Relaxed structures from a DFT study of Ga on Zn's site in ZnO (P63mc)

They can include metastable forms, forms that only their symmetry keeps from distorting, and reference structures, such as a clean host or a free molecule. Many lattices were held, and may come from another functional.

A supercell with the defect (1 Ga, 36 O and 35 Zn atoms, charge +1), relaxed in r2SCAN:
72
Lattice="9.7223 0 0 4.8612 8.4198 0 0 0 10.4402" pbc="T T T"
Zn 3.267 1.888 0.005
Zn 6.461 1.888 0.005
Ga 9.725 1.874 0.005
Zn 8.082 4.695 0.005
Zn 11.369 4.694 0.004
Zn 6.485 7.46 0.005
Zn 9.725 7.487 0.011
Zn 12.966 7.46 0.005
O 9.719 1.869 1.882
O 3.234 1.87 1.973
O 6.483 1.869 1.973
O 4.858 4.676 1.971
O 8.101 4.672 1.973
O 11.338 4.672 1.973
O 6.476 7.486 1.973
O 9.719 7.482 1.984
O 12.963 7.486 1.973
Zn 1.638 0.921 2.623
Zn 4.858 0.933 2.615
Zn 8.078 0.921 2.624
Zn 3.242 3.742 2.615
Zn 6.473 3.742 2.615
Zn 9.719 3.764 2.623
Zn 4.858 6.541 2.616
Zn 8.098 6.546 2.615
Zn 11.34 6.546 2.615
O 1.615 0.942 4.586
O 4.864 0.941 4.592
O 8.113 0.942 4.586
O 3.241 3.742 4.592
O 6.488 3.742 4.592
O 9.725 3.734 4.586
O 8.102 6.549 4.592
O 11.349 6.549 4.592
O 4.864 6.554 4.592
Zn 3.245 1.874 5.221
Zn 6.484 1.874 5.221
Zn 9.726 1.874 5.236
Zn 4.865 4.68 5.211
Zn 8.105 4.68 5.221
Zn 11.348 4.68 5.221
Zn 6.485 7.486 5.221
Zn 9.726 7.486 5.211
Zn 12.967 7.485 5.221
O 3.233 1.866 7.21
O 6.484 1.866 7.21
O 9.72 1.869 7.224
O 4.859 4.676 7.194
O 8.105 4.673 7.21
O 11.334 4.673 7.211
O 6.48 7.489 7.21
O 9.72 7.483 7.194
O 12.96 7.489 7.21
Zn 1.622 0.93 7.81
Zn 4.858 0.928 7.815
Zn 8.094 0.93 7.81
Zn 3.242 3.743 7.817
Zn 6.473 3.743 7.817
Zn 9.719 3.745 7.81
Zn 4.858 6.541 7.817
Zn 8.103 6.549 7.815
Zn 11.335 6.549 7.815
O 4.863 0.934 9.804
O 1.542 0.984 9.848
O 8.184 0.984 9.848
O 3.239 3.742 9.802
O 6.488 3.742 9.802
O 9.724 3.651 9.848
O 4.863 6.556 9.802
O 8.107 6.553 9.804
O 11.342 6.553 9.804
Zn 4.864 4.681 10.433

A supercell with the defect (1 Ga, 96 O and 95 Zn atoms, charge +1), relaxed in r2SCAN:
192
Lattice="12.9631 0 0 6.4815 11.2264 0 0 0 15.6603" pbc="T T T"
Zn 3.265 1.886 0.006
Zn 9.699 1.886 0.006
Ga 12.963 1.872 0.002
Zn 11.32 4.693 0.006
Zn 14.608 4.693 0.006
Zn 12.964 7.492 0.002
Zn 8.103 10.264 0.005
Zn 11.349 10.288 0.001
Zn 14.579 10.288 0.001
Zn 17.824 10.264 0.005
O 12.963 1.871 1.879
O 3.232 1.872 1.975
O 6.481 1.87 1.97
O 9.73 1.872 1.975
O 4.859 4.676 1.972
O 8.103 4.676 1.972
O 11.345 4.671 1.975
O 14.58 4.67 1.975
O 6.481 7.486 1.971
O 9.722 7.485 1.97
O 12.962 7.482 1.978
O 16.202 7.485 1.97
O 8.097 10.296 1.974
O 11.34 10.291 1.978
O 14.585 10.292 1.978
O 17.829 10.297 1.974
Zn 1.64 0.923 2.626
Zn 4.864 0.935 2.611
Zn 8.097 0.935 2.611
Zn 11.321 0.923 2.626
Zn 3.247 3.746 2.618
Zn 6.481 3.742 2.606
Zn 9.714 3.746 2.618
Zn 12.962 3.766 2.626
Zn 4.861 6.548 2.606
Zn 8.1 6.548 2.606
Zn 11.34 6.552 2.612
Zn 14.584 6.552 2.612
Zn 6.481 9.346 2.618
Zn 9.723 9.352 2.612
Zn 12.962 9.355 2.611
Zn 16.201 9.352 2.612
O 1.611 0.942 4.583
O 4.858 0.938 4.587
O 8.107 0.938 4.587
O 11.354 0.942 4.583
O 3.238 3.741 4.591
O 6.482 3.742 4.585
O 9.726 3.741 4.591
O 12.964 3.731 4.583
O 4.861 6.549 4.585
O 8.103 6.549 4.585
O 11.344 6.545 4.587
O 14.584 6.545 4.587
O 6.482 9.359 4.59
O 9.719 9.358 4.588
O 12.964 9.356 4.589
O 16.208 9.358 4.587
Zn 3.242 1.872 5.227
Zn 6.482 1.872 5.219
Zn 9.723 1.872 5.227
Zn 12.964 1.872 5.25
Zn 4.863 4.679 5.219
Zn 8.102 4.679 5.219
Zn 11.343 4.678 5.227
Zn 14.585 4.678 5.227
Zn 6.482 7.484 5.219
Zn 9.723 7.485 5.219
Zn 12.964 7.485 5.22
Zn 16.205 7.485 5.219
Zn 8.102 10.291 5.228
Zn 11.343 10.292 5.22
Zn 14.585 10.292 5.22
Zn 17.826 10.291 5.227
O 3.236 1.869 7.205
O 6.481 1.87 7.198
O 9.726 1.869 7.205
O 12.963 1.871 7.22
O 4.859 4.676 7.199
O 8.103 4.676 7.199
O 11.345 4.674 7.205
O 14.58 4.674 7.205
O 6.481 7.486 7.199
O 9.723 7.484 7.199
O 12.962 7.482 7.2
O 16.202 7.484 7.199
O 8.1 10.294 7.205
O 11.341 10.291 7.199
O 14.584 10.291 7.199
O 17.825 10.294 7.205
Zn 1.622 0.933 7.845
Zn 4.861 0.935 7.828
Zn 8.101 0.935 7.828
Zn 11.339 0.933 7.845
Zn 3.24 3.742 7.833
Zn 6.481 3.741 7.825
Zn 9.721 3.742 7.833
Zn 12.962 3.744 7.846
Zn 4.86 6.548 7.824
Zn 8.101 6.548 7.825
Zn 11.342 6.549 7.829
Zn 14.583 6.549 7.828
Zn 6.481 9.354 7.833
Zn 9.722 9.354 7.829
Zn 12.962 9.355 7.823
Zn 16.203 9.354 7.829
O 1.62 0.936 9.83
O 4.86 0.937 9.813
O 8.104 0.937 9.812
O 11.344 0.936 9.83
O 3.239 3.741 9.818
O 6.482 3.742 9.807
O 9.725 3.741 9.818
O 12.964 3.742 9.83
O 4.861 6.549 9.807
O 8.103 6.549 9.807
O 11.343 6.547 9.813
O 14.584 6.547 9.813
O 6.482 9.357 9.818
O 9.721 9.356 9.813
O 12.964 9.356 9.806
O 16.206 9.356 9.813
Zn 3.246 1.872 10.441
Zn 6.482 1.873 10.432
Zn 9.719 1.872 10.441
Zn 12.964 1.871 10.443
Zn 4.865 4.679 10.431
Zn 8.1 4.679 10.431
Zn 11.34 4.682 10.441
Zn 14.587 4.682 10.441
Zn 6.482 7.481 10.431
Zn 9.722 7.484 10.432
Zn 12.964 7.487 10.431
Zn 16.206 7.484 10.432
Zn 8.104 10.286 10.441
Zn 11.345 10.29 10.431
Zn 14.583 10.291 10.431
Zn 17.824 10.286 10.441
O 3.237 1.868 12.436
O 6.481 1.871 12.418
O 9.725 1.869 12.436
O 12.963 1.871 12.446
O 4.861 4.678 12.416
O 8.1 4.678 12.416
O 11.346 4.676 12.436
O 14.579 4.676 12.436
O 6.481 7.483 12.416
O 9.721 7.483 12.418
O 12.962 7.485 12.416
O 16.204 7.484 12.418
O 8.102 10.294 12.436
O 11.343 10.29 12.416
O 14.582 10.29 12.416
O 17.823 10.294 12.436
Zn 1.625 0.931 13.025
Zn 4.867 0.93 13.039
Zn 8.094 0.931 13.039
Zn 11.336 0.932 13.025
Zn 3.248 3.746 13.04
Zn 6.48 3.743 13.041
Zn 9.713 3.747 13.04
Zn 12.962 3.748 13.025
Zn 4.861 6.548 13.041
Zn 8.1 6.548 13.041
Zn 11.342 6.557 13.039
Zn 14.582 6.557 13.039
Zn 6.481 9.345 13.04
Zn 9.729 9.351 13.038
Zn 12.963 9.355 13.04
Zn 16.196 9.351 13.038
O 4.849 0.933 15.026
O 8.115 0.933 15.025
O 3.235 3.74 15.025
O 6.482 3.738 15.024
O 9.729 3.74 15.025
O 11.352 6.541 15.026
O 14.575 6.541 15.026
O 4.858 6.551 15.024
O 8.106 6.551 15.024
O 6.482 9.362 15.025
O 9.719 9.368 15.025
O 12.964 9.356 15.024
O 16.208 9.368 15.025
O 1.538 0.984 15.067
O 11.425 0.984 15.067
O 12.963 3.648 15.068
Zn 6.482 1.868 15.652
Zn 4.867 4.681 15.653
Zn 8.097 4.681 15.653
Zn 6.482 7.479 15.653
Zn 9.726 7.487 15.652
Zn 16.202 7.487 15.652

A supercell with the defect (1 Ga, 36 O and 35 Zn atoms, charge +1), relaxed in HSE06 with r2SCAN's correction to the forces for the k-mesh:
72
Lattice="9.7644 0 0 4.8822 8.4562 0 0 0 10.4873" pbc="T T T"
Zn 3.279 1.896 0.005
Zn 6.492 1.896 0.005
Ga 9.767 1.881 0.001
Zn 8.117 4.711 0.005
Zn 11.418 4.711 0.005
Zn 6.51 7.494 0.005
Zn 9.767 7.519 0.011
Zn 13.024 7.494 0.006
O 9.762 1.878 1.875
O 3.248 1.878 1.983
O 6.512 1.878 1.983
O 4.88 4.697 1.983
O 8.137 4.692 1.983
O 11.388 4.693 1.983
O 6.505 7.519 1.983
O 9.762 7.515 1.994
O 13.019 7.519 1.983
Zn 1.646 0.926 2.629
Zn 4.879 0.937 2.628
Zn 8.113 0.925 2.629
Zn 3.257 3.759 2.629
Zn 6.502 3.759 2.628
Zn 9.762 3.781 2.629
Zn 4.879 6.57 2.629
Zn 8.134 6.575 2.628
Zn 11.388 6.575 2.628
O 1.621 0.946 4.603
O 4.884 0.944 4.615
O 8.147 0.946 4.603
O 3.254 3.758 4.615
O 6.514 3.758 4.615
O 9.766 3.751 4.603
O 4.884 6.582 4.615
O 8.136 6.577 4.615
O 11.396 6.577 4.615
Zn 3.258 1.882 5.244
Zn 6.512 1.882 5.243
Zn 4.885 4.7 5.238
Zn 8.139 4.7 5.243
Zn 11.395 4.7 5.244
Zn 6.512 7.518 5.244
Zn 9.767 7.519 5.238
Zn 13.022 7.518 5.244
Zn 9.767 1.881 5.25
O 3.247 1.874 7.244
O 6.513 1.874 7.244
O 9.762 1.878 7.249
O 4.88 4.697 7.23
O 8.142 4.694 7.244
O 11.383 4.694 7.244
O 6.508 7.523 7.244
O 9.762 7.515 7.231
O 13.016 7.522 7.244
Zn 1.626 0.937 7.839
Zn 8.132 0.936 7.839
Zn 9.762 3.758 7.84
Zn 4.879 0.933 7.852
Zn 3.256 3.759 7.853
Zn 6.503 3.759 7.854
Zn 4.879 6.571 7.854
Zn 8.138 6.577 7.852
Zn 11.385 6.577 7.852
O 3.253 3.758 9.849
O 6.516 3.757 9.849
O 4.884 6.584 9.849
O 4.884 0.939 9.853
O 1.539 0.994 9.894
O 8.23 0.994 9.894
O 9.767 3.655 9.894
O 8.141 6.58 9.853
O 11.392 6.58 9.853
Zn 4.885 4.7 10.482

A supercell with the defect (1 Ga, 36 O and 35 Zn atoms, charge +1), relaxed in PBEsol with r2SCAN's correction to the forces for the k-mesh:
72
Lattice="9.708 0 0 4.854 8.4074 0 0 0 10.449" pbc="T T T"
Zn 3.263 1.885 0.007
Zn 6.454 1.885 0.007
Ga 9.712 1.871 0.002
Zn 8.072 4.687 0.007
Zn 11.353 4.687 0.007
Zn 6.477 7.451 0.007
Zn 9.712 7.477 0.014
Zn 12.948 7.451 0.007
O 9.704 1.866 1.881
O 3.228 1.867 1.975
O 6.473 1.867 1.974
O 4.851 4.669 1.973
O 8.088 4.665 1.974
O 11.321 4.664 1.974
O 6.466 7.474 1.974
O 9.705 7.471 1.985
O 12.943 7.474 1.974
Zn 1.633 0.92 2.625
Zn 4.85 0.931 2.62
Zn 8.066 0.92 2.625
Zn 3.236 3.736 2.621
Zn 6.463 3.736 2.621
Zn 9.703 3.756 2.625
Zn 4.85 6.531 2.62
Zn 8.085 6.536 2.62
Zn 11.322 6.536 2.62
O 1.613 0.941 4.587
O 4.857 0.94 4.595
O 8.101 0.941 4.588
O 3.236 3.737 4.595
O 6.478 3.738 4.595
O 9.711 3.73 4.587
O 4.857 6.545 4.595
O 8.09 6.54 4.595
O 11.332 6.54 4.595
Zn 3.24 1.872 5.227
Zn 6.475 1.872 5.227
Zn 9.712 1.871 5.239
Zn 4.858 4.674 5.219
Zn 8.093 4.674 5.227
Zn 11.331 4.674 5.227
Zn 6.475 7.475 5.227
Zn 9.712 7.476 5.219
Zn 12.948 7.475 5.227
O 3.228 1.863 7.214
O 6.473 1.863 7.214
O 9.705 1.866 7.225
O 4.851 4.669 7.199
O 8.092 4.666 7.214
O 11.318 4.666 7.214
O 6.47 7.476 7.214
O 9.705 7.471 7.2
O 12.94 7.476 7.214
Zn 1.619 0.928 7.815
Zn 4.85 0.926 7.825
Zn 8.081 0.928 7.815
Zn 3.237 3.736 7.826
Zn 6.463 3.736 7.827
Zn 9.704 3.738 7.815
Zn 4.85 6.531 7.827
Zn 8.091 6.538 7.824
Zn 11.318 6.538 7.825
O 4.857 0.933 9.812
O 3.235 3.737 9.809
O 6.48 3.737 9.809
O 4.858 6.547 9.809
O 8.097 6.544 9.812
O 11.326 6.544 9.812
O 1.543 0.982 9.851
O 8.171 0.982 9.851
O 9.711 3.649 9.851
Zn 4.858 4.674 10.446
